Crystal record: La2YTi3O9 (P4/mmm)

La2YTi3O9 was derived from La2YAl3O9 (P4/mmm; itself made from LaAlO3 by substitution) by replacing Al by Ti.

Our DFT code relaxed the cell in r2SCAN, with our DFT code's soft PAW datasets, plane waves to 500 eV, Gaussian smearing of 0.1 eV. A copy was also relaxed with PBE (our DFT code) and the machine-learned potential MACE-MPA-0.

Computing times, on virtual CPUs of a shared Intel Xeon (Granite Rapids) server
Method | k-points | One run
r2SCAN (our DFT code) | 9×9×3 | 1.8 min on 1 CPU
r2SCAN (VASP) | 9×9×3 | not given
PBE (our DFT code) | 9×9×3 | 88 s on 1 CPU
r2SCAN+rVV10 (VASP) | 9×9×3 | not given
MACE-MPA-0 | n/a | under 1 s on 1 CPU
One run is the wall time to compute the 15-atom cell from scratch, at fixed geometry with those k-points, plus any analysis of its bands, orbitals and charges, which differs between methods.

A machine-learned potential finds that this structure, once disturbed, distorts and gains at least 46 meV per atom. The density of states is a broadened average over interpolated bands, and can be 20% or more from the value at the Fermi level itself.

The crystal is tetragonal (P4/mmm). Its primitive cell in fractional coordinates:
a, b, c = 3.91, 3.91, 11.714 Å; α, β, γ = 90°, 90°, 90°
O 0 0.5 0
O 0 0 0.169
O 0.5 0 0
O 0 0.5 0.3405
O 0 0 0.5
O 0.5 0 0.3405
O 0 0.5 0.6595
O 0 0 0.831
O 0.5 0 0.6595
Ti 0 0 0
Ti 0 0 0.3368
Ti 0 0 0.6632
Y 0.5 0.5 0.5
La 0.5 0.5 0.1689
La 0.5 0.5 0.8311

At 0 K, MACE-MPA-0 finds it unstable, with imaginary vibration at the zone centre (down to 125i cm⁻¹).

Method | Formation energy (eV/atom) | Volume per atom (Å³) | Density of states within 0.4 eV of E_F (states/eV per atom)
r2SCAN | −3.408 | 11.94 | 0.40
PBE | −3.097 | 12.14 | 0.43
MACE-MPA-0 | −3.274 | 12.21 | n/a

It has no band gap in r2SCAN.